Relaxed structures: TlI

In TlI, every Tl atom was replaced by Na, Rb, In or Cs. Each began in the structure of TlI, and the atoms and the lattice relaxed within its symmetry.

TlI (Pm-3m), unstable to distortion according to a learned potential, relaxed in TPSS (VASP):
{"group": "Pm-3m", "cell": {"a": 4.23}, "sites": [["I", "1b", 0.5, 0.5, 0.5], ["Tl", "1a", 0, 0, 0]]}

NaI (Pm-3m), unstable to distortion according to a learned potential, relaxed in TPSS (VASP):
{"group": "Pm-3m", "cell": {"a": 4.05}, "sites": [["I", "1b", 0.5, 0.5, 0.5], ["Na", "1a", 0, 0, 0]]}

RbI (Pm-3m), relaxed in TPSS (VASP):
{"group": "Pm-3m", "cell": {"a": 4.493}, "sites": [["I", "1b", 0.5, 0.5, 0.5], ["Rb", "1a", 0, 0, 0]]}

InI (Pm-3m), unstable to distortion according to a learned potential, relaxed in LDA (GPAW):
{"group": "Pm-3m", "cell": {"a": 4.03}, "sites": [["I", "1b", 0.5, 0.5, 0.5], ["In", "1a", 0, 0, 0]]}

InI (Pm-3m), unstable to distortion according to a learned potential, relaxed in TPSS (VASP):
{"group": "Pm-3m", "cell": {"a": 4.173}, "sites": [["I", "1b", 0.5, 0.5, 0.5], ["In", "1a", 0, 0, 0]]}

CsI (Pm-3m), relaxed in TPSS (VASP):
{"group": "Pm-3m", "cell": {"a": 4.665}, "sites": [["Cs", "1a", 0, 0, 0], ["I", "1b", 0.5, 0.5, 0.5]]}

CsI (Pm-3m), held on the lattice of TlI, relaxed in LDA (GPAW):
{"group": "Pm-3m", "cell": {"a": 4.059}, "sites": [["Cs", "1a", 0, 0, 0], ["I", "1b", 0.5, 0.5, 0.5]]}

CsI (Pm-3m), held on the lattice of TlI, relaxed in TPSS (VASP):
{"group": "Pm-3m", "cell": {"a": 4.226}, "sites": [["Cs", "1a", 0, 0, 0], ["I", "1b", 0.5, 0.5, 0.5]]}
